Relaxed structures: Sn2Ge13Si

Shear strain was applied to Sn2Ge13Si between [0001] and [11-20]. The strain is the decrease of the right angle between them, in hundredths of a radian. Indices refer to the conventional cell of the ordered crystal (P3m1). Only the atoms relaxed in the strained cells.

Sn2Ge13Si (P3m1), +1.8% shear strain between [0001] and [11-20], relaxed in r2SCAN (VASP):
16
Lattice="0.0183 2.037 -3.5282 0.0183 2.037 3.5282 26.8118 0.2412 0" pbc="T T T"
Ge 8.811 2.11 -1.177
Sn 11.468 2.154 -1.178
Ge 22.164 2.23 -1.178
Ge 24.646 2.261 -1.178
Ge 7.991 0.074 0
Ge 12.463 0.114 -0.002
Ge 14.9 0.143 0.002
Ge 18.888 0.17 0.001
Ge 21.349 0.193 -0.001
Ge 1.104 4.079 0.002
Sn 5.387 4.113 0
Ge 25.461 4.298 -0.002
Ge 1.886 2.042 1.178
Ge 4.35 2.079 1.176
Ge 15.727 2.18 1.178
Si 18.155 2.207 1.177

Sn2Ge13Si (P3m1), +1.8% shear strain between [0001] and [11-20], relaxed in PBEsol (GPAW):
16
Lattice="0.0183 2.0384 -3.5306 0.0183 2.0384 3.5306 26.7974 0.2413 0" pbc="T T T"
Ge 8.805 2.112 -1.178
Sn 11.456 2.159 -1.178
Ge 22.15 2.231 -1.178
Ge 24.634 2.261 -1.178
Ge 7.985 0.075 0
Ge 12.454 0.118 -0.001
Ge 14.898 0.147 0.001
Ge 18.874 0.171 0
Ge 21.337 0.193 -0.001
Ge 1.106 4.077 0.001
Sn 5.39 4.113 0.001
Ge 25.445 4.298 -0.001
Ge 1.883 2.038 1.178
Ge 4.351 2.079 1.178
Ge 15.717 2.184 1.178
Si 18.15 2.21 1.177

Sn2Ge13Si (P3m1), +3.6% shear strain between [0001] and [11-20], relaxed in r2SCAN (VASP):
16
Lattice="0.0367 2.037 -3.5282 0.0367 2.037 3.5282 26.8118 0.4824 0" pbc="T T T"
Ge 8.829 2.188 -1.177
Sn 11.486 2.277 -1.178
Ge 22.183 2.425 -1.177
Ge 24.664 2.481 -1.176
Ge 7.99 0.152 0
Ge 12.463 0.235 -0.002
Ge 14.901 0.291 -0.001
Ge 18.889 0.342 0.003
Ge 21.349 0.388 0
Ge 1.141 4.076 -0.003
Sn 5.424 4.146 0.003
Ge 25.498 4.517 0
Ge 1.905 2.039 1.173
Ge 4.368 2.114 1.179
Ge 15.746 2.328 1.176
Si 18.174 2.379 1.179

Sn2Ge13Si (P3m1), +3.6% shear strain between [0001] and [11-20], relaxed in PBEsol (GPAW):
16
Lattice="0.0367 2.0384 -3.5306 0.0367 2.0384 3.5306 26.7974 0.4827 0" pbc="T T T"
Ge 8.823 2.186 -1.181
Sn 11.473 2.288 -1.18
Ge 22.168 2.422 -1.179
Ge 24.652 2.48 -1.179
Ge 7.986 0.151 -0.003
Ge 12.457 0.243 -0.003
Ge 14.9 0.298 0.003
Ge 18.874 0.345 0.002
Ge 21.337 0.387 -0.002
Ge 1.141 4.072 0.002
Sn 5.427 4.146 0.004
Ge 25.481 4.516 -0.002
Ge 1.9 2.032 1.179
Ge 4.367 2.115 1.181
Ge 15.737 2.334 1.18
Si 18.169 2.385 1.179

Sn2Ge13Si (P3m1), +5.4% shear strain between [0001] and [11-20], relaxed in r2SCAN (VASP):
16
Lattice="0.055 2.037 -3.5282 0.055 2.037 3.5282 26.8118 0.7235 0" pbc="T T T"
Ge 8.848 2.262 -1.182
Sn 11.504 2.401 -1.183
Ge 22.201 2.618 -1.179
Ge 24.682 2.7 -1.179
Ge 7.99 0.227 -0.004
Ge 12.463 0.357 -0.006
Ge 14.901 0.439 0.001
Ge 18.889 0.516 0.005
Ge 21.348 0.582 -0.002
Ge 1.177 4.072 0
Sn 5.46 4.181 0.008
Ge 25.535 4.736 -0.002
Ge 1.923 2.035 1.178
Ge 4.386 2.152 1.184
Ge 15.765 2.476 1.179
Si 18.192 2.552 1.183

Sn2Ge13Si (P3m1), +5.4% shear strain between [0001] and [11-20], relaxed in PBEsol (GPAW):
16
Lattice="0.055 2.0384 -3.5306 0.055 2.0384 3.5306 26.7974 0.724 0" pbc="T T T"
Ge 8.842 2.259 -1.188
Sn 11.49 2.418 -1.186
Ge 22.186 2.613 -1.18
Ge 24.668 2.698 -1.181
Ge 7.985 0.227 -0.008
Ge 12.46 0.368 -0.007
Ge 14.902 0.454 0.004
Ge 18.875 0.522 0.003
Ge 21.337 0.58 -0.002
Ge 1.176 4.063 0.006
Sn 5.465 4.175 0.006
Ge 25.516 4.732 -0.002
Ge 1.917 2.02 1.185
Ge 4.381 2.149 1.186
Ge 15.758 2.487 1.183
Si 18.189 2.564 1.181
